Relaxed structures: MgO

Films of MgO were cut with (10-10) or (11-20) faces. Each has the bulk's composition, and bare surfaces. The in-plane lattice was held at the bulk's, and all atoms relaxed.

MgO (P63mc), relaxed in BLYP (our DFT code):
{"group": "P6_3mc", "cell": {"a": 3.29, "c": 10.567}, "sites": [["Mg", "2a", 0, 0, 0.4996], ["Mg", "2b", "1/3", "2/3", 0.2483], ["O", "2a", 0, 0, 0.3088], ["O", "2b", "1/3", "2/3", 0.0592]]}

The (10-10) surface of MgO (P63mc), 11.3 Å film, relaxed in HSE06 (our DFT code):
32
Lattice="3.2464 0 0 0 10.3974 0 0 0 23.3371" pbc="T T F"
O 0 4.566 6.577
Mg 0 2.746 6.774
Mg 1.623 5.401 7.213
O 1.623 1.811 7.333
O 1.623 7.327 7.569
Mg 1.623 10.289 7.719
Mg 0 7.776 8.425
O 0 9.781 8.516
O 1.623 4.558 9.23
Mg 1.623 2.628 9.331
Mg 0 5.2 10.127
O 0 1.955 10.198
O 0 7.179 10.34
Mg 0 10.375 10.409
Mg 1.623 7.796 11.236
O 1.623 9.766 11.304
O 0 4.567 12.033
Mg 0 2.597 12.101
Mg 1.623 5.176 12.928
O 1.623 1.981 12.997
O 1.623 7.154 13.139
Mg 1.623 0.002 13.21
Mg 0 7.827 14.006
O 0 9.757 14.107
O 1.623 4.582 14.821
Mg 1.623 2.577 14.912
Mg 0 5.09 15.618
O 0 2.128 15.768
O 0 7.009 16.004
Mg 0 0.203 16.124
Mg 1.623 7.945 16.564
O 1.623 9.765 16.76

The (10-10) surface of MgO (P63mc), 11.3 Å film, relaxed in PBEsol (VASP):
32
Lattice="3.253 0 0 0 10.4076 0 0 0 23.3371" pbc="T T F"
O 0 4.581 6.557
Mg 0 2.751 6.765
Mg 1.627 5.414 7.205
O 1.627 1.802 7.322
O 1.627 7.353 7.549
Mg 1.627 10.278 7.705
Mg 0 7.784 8.428
O 0 9.787 8.523
O 1.627 4.567 9.205
Mg 1.627 2.625 9.313
Mg 0 5.2 10.117
O 0 1.961 10.192
O 0 7.182 10.34
Mg 0 10.388 10.411
Mg 1.627 7.803 11.241
O 1.627 9.776 11.312
O 0 4.572 12.025
Mg 0 2.599 12.096
Mg 1.627 5.184 12.926
O 1.627 1.978 12.998
O 1.627 7.164 13.145
Mg 1.627 10.404 13.22
Mg 0 7.829 14.025
O 0 9.771 14.132
O 1.627 4.583 14.814
Mg 1.627 2.58 14.91
Mg 0 5.074 15.632
O 0 2.15 15.788
O 0 7.006 16.015
Mg 0 0.21 16.132
Mg 1.627 7.954 16.572
O 1.627 9.785 16.78

The (10-10) surface of MgO (P63mc), 11.3 Å film, relaxed in r2SCAN (our DFT code):
32
Lattice="3.2468 0 0 0 10.3961 0 0 0 23.3371" pbc="T T F"
O 0 4.562 6.586
Mg 0 2.736 6.759
Mg 1.623 5.399 7.225
O 1.623 1.801 7.329
O 1.623 7.334 7.567
Mg 1.623 10.268 7.705
Mg 0 7.777 8.432
O 0 9.779 8.52
O 1.623 4.564 9.227
Mg 1.623 2.629 9.318
Mg 0 5.201 10.131
O 0 1.962 10.194
O 0 7.18 10.343
Mg 0 10.38 10.406
Mg 1.623 7.799 11.242
O 1.623 9.77 11.303
O 0 4.572 12.034
Mg 0 2.601 12.095
Mg 1.623 5.182 12.931
O 1.623 1.982 12.994
O 1.623 7.16 13.143
Mg 1.623 0.003 13.206
Mg 0 7.827 14.019
O 0 9.762 14.111
O 1.623 4.581 14.817
Mg 1.623 2.579 14.905
Mg 0 5.07 15.632
O 0 2.136 15.77
O 0 6.999 16.008
Mg 0 0.201 16.112
Mg 1.623 7.934 16.578
O 1.623 9.76 16.751

The (10-10) surface of MgO (P63mc), 11.3 Å film, relaxed in BLYP (our DFT code):
32
Lattice="3.2898 0 0 0 10.5662 0 0 0 23.3371" pbc="T T F"
O 0 4.625 6.516
Mg 0 2.782 6.679
Mg 1.645 5.469 7.155
O 1.645 1.85 7.258
O 1.645 7.405 7.524
Mg 1.645 10.485 7.66
Mg 0 7.898 8.361
O 0 9.939 8.447
O 1.645 4.634 9.225
Mg 1.645 2.686 9.31
Mg 0 5.297 10.122
O 0 1.987 10.179
O 0 7.304 10.318
Mg 0 10.546 10.377
Mg 1.645 7.929 11.223
O 1.645 9.928 11.279
Mg 0 2.645 12.114
O 0 4.645 12.058
O 1.645 2.021 13.019
Mg 1.645 5.263 12.961
Mg 1.645 0.014 13.215
O 1.645 7.27 13.158
Mg 0 7.969 14.027
O 0 9.917 14.112
O 1.645 4.656 14.891
Mg 1.645 2.615 14.976
Mg 0 5.202 15.677
O 0 2.122 15.814
O 0 7.133 16.079
Mg 0 0.186 16.182
Mg 1.645 8.065 16.659
O 1.645 9.908 16.822

The (10-10) surface of MgO (P63mc), 11.3 Å film, relaxed in BEEF-vdW (VASP):
32
Lattice="3.2845 0 0 0 10.5379 0 0 0 23.3371" pbc="T T F"
O 0 4.617 6.513
Mg 0 2.773 6.685
Mg 1.642 5.461 7.155
O 1.642 1.836 7.265
O 1.642 7.401 7.523
Mg 1.642 10.439 7.667
Mg 0 7.876 8.377
O 0 9.908 8.467
O 1.642 4.626 9.211
Mg 1.642 2.675 9.302
Mg 0 5.282 10.116
O 0 1.984 10.176
O 0 7.285 10.324
Mg 0 10.518 10.386
Mg 1.642 7.909 11.232
O 1.642 9.904 11.292
O 0 4.635 12.045
Mg 0 2.64 12.105
O 1.642 2.016 13.013
Mg 1.642 5.25 12.951
Mg 1.642 0.013 13.222
O 1.642 7.253 13.161
Mg 0 7.944 14.036
O 0 9.895 14.126
O 1.642 4.639 14.87
Mg 1.642 2.607 14.961
Mg 0 5.17 15.67
O 0 2.132 15.814
O 0 7.105 16.072
Mg 0 0.192 16.182
Mg 1.642 8.041 16.652
O 1.642 9.885 16.825

The (11-20) surface of MgO (P63mc), 8.1 Å film, relaxed in BLYP (our DFT code):
40
Lattice="10.5662 0 0 0 5.698 0 0 0 19.5107" pbc="T T F"
O 9.898 0.913 6.514
O 7.247 2.752 6.512
O 1.964 2.946 6.512
O 4.615 4.785 6.514
Mg 8.008 1.016 6.623
Mg 0.087 2.66 6.598
Mg 5.37 3.038 6.598
Mg 2.725 4.682 6.623
O 2.006 0.049 8.103
Mg 5.277 0.065 8.077
Mg 2.656 1.942 8.075
O 4.645 1.962 8.093
O 9.928 3.736 8.093
Mg 7.939 3.756 8.075
O 7.289 5.649 8.103
Mg 10.56 5.633 8.077
Mg 7.937 0.907 9.755
O 9.937 0.883 9.755
O 7.303 2.818 9.755
Mg 10.563 2.794 9.755
O 2.02 2.88 9.755
Mg 5.28 2.904 9.755
Mg 2.654 4.791 9.755
O 4.654 4.815 9.755
O 2.006 0.049 11.407
Mg 5.277 0.065 11.433
Mg 2.656 1.942 11.436
O 4.645 1.962 11.418
O 9.928 3.736 11.418
Mg 7.939 3.756 11.436
O 7.289 5.649 11.407
Mg 10.56 5.633 11.433
Mg 8.008 1.016 12.887
Mg 0.087 2.66 12.913
Mg 5.37 3.038 12.913
Mg 2.725 4.682 12.887
O 9.898 0.913 12.997
O 7.247 2.752 12.999
O 1.964 2.946 12.999
O 4.615 4.785 12.997

The (11-20) surface of MgO (P63mc), 8.1 Å film, relaxed in BEEF-vdW (VASP):
40
Lattice="10.5379 0 0 0 5.6889 0 0 0 19.5107" pbc="T T F"
O 9.871 0.893 6.505
O 7.23 2.75 6.505
O 1.961 2.939 6.505
O 4.602 4.796 6.505
Mg 7.98 1.008 6.62
Mg 0.083 2.644 6.592
Mg 5.352 3.045 6.592
Mg 2.711 4.681 6.62
O 2.001 0.054 8.106
Mg 5.26 0.072 8.079
Mg 2.651 1.944 8.076
O 4.636 1.968 8.093
Mg 7.92 3.745 8.076
O 9.905 3.721 8.093
O 7.269 5.635 8.106
Mg 10.529 5.617 8.079
Mg 7.916 0.901 9.755
O 9.913 0.875 9.755
Mg -0.001 2.785 9.755
O 7.288 2.81 9.755
O 2.019 2.879 9.755
Mg 5.268 2.904 9.755
Mg 2.647 4.788 9.755
O 4.644 4.814 9.755
O 2.001 0.054 11.404
Mg 5.26 0.072 11.432
Mg 2.651 1.944 11.435
O 4.636 1.968 11.417
Mg 7.92 3.745 11.435
O 9.905 3.721 11.417
O 7.269 5.635 11.404
Mg 10.529 5.617 11.432
Mg 7.98 1.008 12.891
Mg 0.083 2.644 12.919
Mg 5.352 3.045 12.919
Mg 2.711 4.681 12.891
O 9.871 0.893 13.006
O 7.23 2.75 13.006
O 1.961 2.939 13.006
O 4.602 4.796 13.006
